Relaxed structures: Ge2Si7C3

One point defect at a time was put into Ge2Si7C3: Ge-on-C antisite (site 1 of 3); C vacancy (site 2 of 3); Si vacancy (site 7 of 7). The perfect cell has 36 atoms. Its lattice was held, and the atoms relaxed.

A neutral Ge-on-C antisite (site 1 of 3) in Ge2Si7C3 (Cm), 36-atom cell, relaxed in r2SCAN (VASP):
36
Lattice="-6.4897 -5.1974 0.0214 -6.4897 5.1974 0.0214 2.3237 0 -8.2403" pbc="T T T"
Si -7.226 0 -7.306
Si -1.143 -1.745 -7.178
Si -1.143 1.745 -7.178
Ge -4.142 -3.251 -6.895
Ge -4.142 3.251 -6.895
Ge -3.918 0 -6.829
Ge -9.36 0 -6.293
C -2.895 -1.681 -6.231
C -2.895 1.681 -6.231
C -6.045 -3.427 -6.057
C -6.045 3.427 -6.057
C -5.825 0 -6.043
Si -6.106 -1.717 -5.073
Si 0.394 0 -5.134
Si -6.106 1.717 -5.073
C -2.648 -1.734 -4.665
C -2.648 1.734 -4.665
C -9.082 0 -4.345
Si -8.228 -1.728 -4.063
Si -1.743 0 -4.106
Si -8.228 1.728 -4.063
Si -4.286 -1.746 -3.633
Si -10.804 0 -3.581
Si -4.286 1.746 -3.633
Si -4.599 -3.472 -2.184
Si -4.597 0 -2.215
Si -4.599 3.472 -2.184
Si -7.86 -1.766 -1.789
Si -7.86 1.766 -1.789
Si -1.417 0 -1.745
Ge -6.583 -3.46 -1.056
Ge -6.592 0 -1.059
Ge -6.583 3.46 -1.056
Si -9.656 -1.781 -0.427
Si -3.247 0 -0.393
Si -9.656 1.781 -0.427

A neutral Ge-on-C antisite (site 1 of 3) in Ge2Si7C3 (Cm), 36-atom cell, relaxed in PBE (GPAW):
36
Lattice="-6.5211 -5.228 0.0217 -6.5211 5.228 0.0217 2.335 0 -8.3129" pbc="T T T"
Si -7.242 0 -7.367
Si -1.153 -1.756 -7.226
Si -1.153 1.756 -7.226
Ge -4.169 -3.261 -6.95
Ge -4.169 3.261 -6.95
Ge -3.931 0 -6.88
Ge -9.401 0 -6.352
C -2.907 -1.692 -6.272
C -2.907 1.692 -6.272
C -6.08 -3.446 -6.1
C -5.849 0 -6.081
C -6.08 3.446 -6.1
Si 0.393 0 -5.179
Si -6.14 -1.726 -5.112
Si -6.14 1.726 -5.112
C -2.662 -1.744 -4.722
C -2.662 1.744 -4.722
C -9.12 0 -4.385
Si -1.761 0 -4.156
Si -8.279 -1.742 -4.111
Si -8.279 1.742 -4.111
Si -4.3 -1.759 -3.668
Si -4.3 1.759 -3.668
Si -10.851 0 -3.619
Si -4.6 -3.496 -2.205
Si -4.605 0 -2.238
Si -4.6 3.496 -2.205
Si -7.914 -1.783 -1.824
Si -1.451 0 -1.78
Si -7.914 1.783 -1.824
Ge -6.61 -3.486 -1.07
Ge -6.627 0 -1.073
Ge -6.61 3.486 -1.07
Si -9.696 -1.797 -0.419
Si -3.267 0 -0.383
Si -9.696 1.797 -0.419

A neutral C vacancy (site 2 of 3) in Ge2Si7C3 (Cm), 36-atom cell, relaxed in r2SCAN (VASP):
35
Lattice="-6.4897 -5.1974 0.0214 -6.4897 5.1974 0.0214 2.3237 0 -8.2403" pbc="T T T"
Si -1.093 -1.738 -7.236
Si -1.093 1.738 -7.236
Ge -3.926 -3.476 -6.85
Ge -3.926 3.476 -6.85
Si -7.441 0 -6.725
Ge -3.963 0 -6.681
C -2.779 -1.772 -6.233
C -2.779 1.772 -6.233
C -5.968 -3.539 -6.141
C -9.345 0 -6.141
C -5.968 3.539 -6.141
Si -6.198 -1.852 -5.243
Si 0.374 0 -5.165
Si -6.198 1.852 -5.243
C -2.644 -1.738 -4.668
C -2.644 1.738 -4.668
C -9.161 0 -4.574
Si -1.752 0 -4.116
Si -8.24 -1.754 -4.038
Si -8.24 1.754 -4.038
Si -4.356 -1.717 -3.767
Si -4.356 1.717 -3.767
Si -10.825 0 -3.613
Si -4.686 0 -2.311
Si -4.565 -3.44 -2.205
Si -4.565 3.44 -2.205
Si -1.388 0 -1.782
Si -7.893 -1.711 -1.703
Si -7.893 1.711 -1.703
Ge -6.556 -3.459 -1.044
Ge -6.556 3.459 -1.044
Ge -6.552 0 -0.946
Si -3.282 0 -0.527
Si -9.69 -1.595 -0.331
Si -9.69 1.595 -0.331

A neutral C vacancy (site 2 of 3) in Ge2Si7C3 (Cm), 36-atom cell, relaxed in PBE (GPAW):
35
Lattice="-6.5211 -5.228 0.0217 -6.5211 5.228 0.0217 2.335 0 -8.3129" pbc="T T T"
Si -1.1 -1.746 -7.291
Si -1.1 1.746 -7.291
Ge -3.935 -3.498 -6.902
Ge -3.935 3.498 -6.902
Si -7.463 0 -6.77
Ge -3.997 0 -6.718
C -2.789 -1.783 -6.274
C -2.789 1.783 -6.274
C -5.995 -3.565 -6.191
C -9.378 0 -6.18
C -5.995 3.565 -6.191
Si -6.228 -1.86 -5.298
Si -6.228 1.86 -5.298
Si 0.376 0 -5.206
C -2.655 -1.748 -4.725
C -2.655 1.748 -4.725
C -9.203 0 -4.628
Si -1.767 0 -4.159
Si -8.285 -1.764 -4.079
Si -8.285 1.764 -4.079
Si -4.373 -1.726 -3.81
Si -4.373 1.726 -3.81
Si -10.869 0 -3.645
Si -4.708 0 -2.342
Si -4.563 -3.453 -2.231
Si -4.563 3.453 -2.231
Si -1.41 0 -1.81
Si -7.961 -1.723 -1.727
Si -7.961 1.723 -1.727
Ge -6.579 -3.475 -1.06
Ge -6.579 3.475 -1.06
Ge -6.589 0 -0.949
Si -3.309 0 -0.53
Si -9.748 -1.595 -0.314
Si -9.748 1.595 -0.314

A neutral Si vacancy (site 7 of 7) in Ge2Si7C3 (Cm), 36-atom cell, spin-polarized, relaxed in r2SCAN (VASP):
35
Lattice="-6.4897 -5.1974 0.0214 -6.4897 5.1974 0.0214 2.3237 0 -8.2403" pbc="T T T"
Si -1.108 -1.732 -7.183
Si -1.005 1.726 -7.066
Si -7.495 0.007 -7.045
Ge -4.015 -3.516 -6.821
Ge -4.015 0.051 -6.821
Ge -3.946 3.465 -6.838
C -5.887 -3.799 -6.159
C -2.88 -1.732 -6.247
C -9.314 0.007 -6.176
C -5.887 0.334 -6.159
C -2.824 1.726 -6.198
C -5.967 3.465 -6.087
Si 0.402 -0.099 -5.121
Si -6.087 1.831 -5.1
C -2.758 -1.732 -4.692
C -9.117 0.002 -4.618
C -2.627 1.731 -4.639
Si -8.203 -1.732 -4.06
Si -1.776 -0.026 -4.101
Si -8.265 1.758 -4.08
Si -4.529 -1.732 -3.862
Si -10.768 -0.039 -3.591
Si -4.278 1.772 -3.613
Si -4.644 -3.411 -2.297
Si -4.644 -0.054 -2.297
Si -4.511 3.465 -2.098
Si -1.431 -0.018 -1.763
Si -7.853 -1.732 -1.729
Si -7.921 1.751 -1.742
Ge -6.564 -3.501 -1.033
Ge -6.564 0.036 -1.033
Ge -6.558 3.465 -1.034
Si -3.277 0.009 -0.444
Si -9.767 1.723 -0.423
Si -9.617 -1.732 -0.288

A neutral Si vacancy (site 7 of 7) in Ge2Si7C3 (Cm), 36-atom cell, spin-polarized, relaxed in PBE (GPAW):
35
Lattice="-6.5211 -5.228 0.0217 -6.5211 5.228 0.0217 2.335 0 -8.3129" pbc="T T T"
Si -1.114 -1.743 -7.227
Si -7.536 0.001 -7.085
Si -1.015 1.742 -7.106
Ge -4.029 -3.537 -6.873
Ge -4.029 0.052 -6.873
Ge -3.961 3.485 -6.885
C -2.893 -1.743 -6.292
C -5.921 -3.826 -6.197
C -9.361 0.011 -6.217
C -5.921 0.341 -6.197
C -2.84 1.731 -6.238
C -5.997 3.485 -6.128
Si 0.399 -0.104 -5.15
Si -6.122 1.847 -5.129
C -2.787 -1.743 -4.748
C -9.159 0.011 -4.674
C -2.638 1.731 -4.696
Si -8.192 -1.743 -4.15
Si -1.807 -0.033 -4.145
Si -8.328 1.776 -4.123
Si -4.602 -1.743 -3.949
Si -10.803 -0.037 -3.622
Si -4.282 1.78 -3.643
Si -4.638 -3.407 -2.327
Si -4.638 -0.078 -2.327
Si -4.504 3.485 -2.115
Si -7.904 -1.743 -1.783
Si -1.465 -0.021 -1.789
Si -7.986 1.763 -1.767
Ge -6.587 -3.522 -1.049
Ge -6.587 0.037 -1.049
Ge -6.582 3.485 -1.045
Si -3.304 0.015 -0.427
Si -9.825 1.728 -0.406
Si -9.645 -1.743 -0.278
